Relaxed structures: Y3Ru2Au

In Y3Ru2Au, a fraction x of the Au atoms was replaced by Ag. Every composition used one cell of 12 atoms with 2 of these sites, and the atoms and the lattice relaxed.

Y3Ru2Au (P4/mmm), relaxed in r2SCAN (our DFT code):
{"group": "P4/mmm", "cell": {"a": 3.449, "c": 10.439}, "sites": [["Au", "1d", 0.5, 0.5, 0.5], ["Ru", "2h", 0.5, 0.5, 0.1657], ["Y", "1a", 0, 0, 0], ["Y", "2g", 0, 0, 0.318]]}

Y3Ru2Au (P4/mmm), relaxed in PBEsol (our DFT code):
{"group": "P4/mmm", "cell": {"a": 3.403, "c": 10.384}, "sites": [["Au", "1d", 0.5, 0.5, 0.5], ["Ru", "2h", 0.5, 0.5, 0.1652], ["Y", "1a", 0, 0, 0], ["Y", "2g", 0, 0, 0.3179]]}

Y3Ru2Au (P4/mmm), relaxed in vdW-DF3-opt1 (Quantum ESPRESSO):
{"group": "P4/mmm", "cell": {"a": 3.407, "c": 10.443}, "sites": [["Au", "1d", 0.5, 0.5, 0.5], ["Ru", "2h", 0.5, 0.5, 0.165], ["Y", "1a", 0, 0, 0], ["Y", "2g", 0, 0, 0.3176]]}

Y3Ru2Au (P4/mmm), relaxed in HSE06 (our DFT code):
{"group": "P4/mmm", "cell": {"a": 3.457, "c": 10.347}, "sites": [["Au", "1d", 0.5, 0.5, 0.5], ["Ru", "2h", 0.5, 0.5, 0.166], ["Y", "1a", 0, 0, 0], ["Y", "2g", 0, 0, 0.3174]]}

Y3Ru2Au (P4/mmm), relaxed in WC (SIESTA):
{"group": "P4/mmm", "cell": {"a": 3.404, "c": 10.362}, "sites": [["Au", "1d", 0.5, 0.5, 0.5], ["Ru", "2h", 0.5, 0.5, 0.1658], ["Y", "1a", 0, 0, 0], ["Y", "2g", 0, 0, 0.3191]]}

Y6Ru4AgAu (I4/mmm), relaxed in PBEsol (our DFT code):
{"group": "I4/mmm", "cell": {"a": 4.793, "c": 21.042}, "sites": [["Ag", "2b", 0, 0, 0.5], ["Au", "2a", 0, 0, 0], ["Ru", "4e", 0, 0, 0.1682], ["Ru", "4e", 0, 0, 0.3323], ["Y", "4d", 0, 0.5, 0.25], ["Y", "8g", 0, 0.5, 0.0925]]}

Y6Ru4AgAu (I4/mmm), relaxed in vdW-DF3-opt1 (Quantum ESPRESSO):
{"group": "I4/mmm", "cell": {"a": 4.8, "c": 21.137}, "sites": [["Ag", "2b", 0, 0, 0.5], ["Au", "2a", 0, 0, 0], ["Ru", "4e", 0, 0, 0.1682], ["Ru", "4e", 0, 0, 0.3323], ["Y", "4d", 0, 0.5, 0.25], ["Y", "8g", 0, 0.5, 0.0926]]}

Y6Ru4AgAu (I4/mmm), relaxed in r2SCAN+SOC (our DFT code):
{"group": "I4/mmm", "cell": {"a": 4.866, "c": 21.064}, "sites": [["Ag", "2b", 0, 0, 0.5], ["Au", "2a", 0, 0, 0], ["Ru", "4e", 0, 0, 0.1678], ["Ru", "4e", 0, 0, 0.3328], ["Y", "4d", 0, 0.5, 0.25], ["Y", "8g", 0, 0.5, 0.0922]]}

Y6Ru4AgAu (I4/mmm), relaxed in HSE06 (our DFT code):
{"group": "I4/mmm", "cell": {"a": 4.865, "c": 21.077}, "sites": [["Ag", "2b", 0, 0, 0.5], ["Au", "2a", 0, 0, 0], ["Ru", "4e", 0, 0, 0.1681], ["Ru", "4e", 0, 0, 0.3323], ["Y", "4d", 0, 0.5, 0.25], ["Y", "8g", 0, 0.5, 0.0934]]}

Y6Ru4AgAu (I4/mmm), relaxed in WC (SIESTA):
{"group": "I4/mmm", "cell": {"a": 4.801, "c": 20.953}, "sites": [["Ag", "2b", 0, 0, 0.5], ["Au", "2a", 0, 0, 0], ["Ru", "4e", 0, 0, 0.1677], ["Ru", "4e", 0, 0, 0.3327], ["Y", "4d", 0, 0.5, 0.25], ["Y", "8g", 0, 0.5, 0.0917]]}

Y3Ru2Ag (P4/mmm), relaxed in r2SCAN (our DFT code):
{"group": "P4/mmm", "cell": {"a": 3.422, "c": 10.772}, "sites": [["Ag", "1d", 0.5, 0.5, 0.5], ["Ru", "2h", 0.5, 0.5, 0.1629], ["Y", "1a", 0, 0, 0], ["Y", "2g", 0, 0, 0.3099]]}

Y3Ru2Ag (P4/mmm), relaxed in PBEsol (our DFT code):
{"group": "P4/mmm", "cell": {"a": 3.377, "c": 10.687}, "sites": [["Ag", "1d", 0.5, 0.5, 0.5], ["Ru", "2h", 0.5, 0.5, 0.1628], ["Y", "1a", 0, 0, 0], ["Y", "2g", 0, 0, 0.3109]]}

Y3Ru2Ag (P4/mmm), relaxed in r2SCAN+SOC (our DFT code):
{"group": "P4/mmm", "cell": {"a": 3.424, "c": 10.756}, "sites": [["Ag", "1d", 0.5, 0.5, 0.5], ["Ru", "2h", 0.5, 0.5, 0.1631], ["Y", "1a", 0, 0, 0], ["Y", "2g", 0, 0, 0.3102]]}
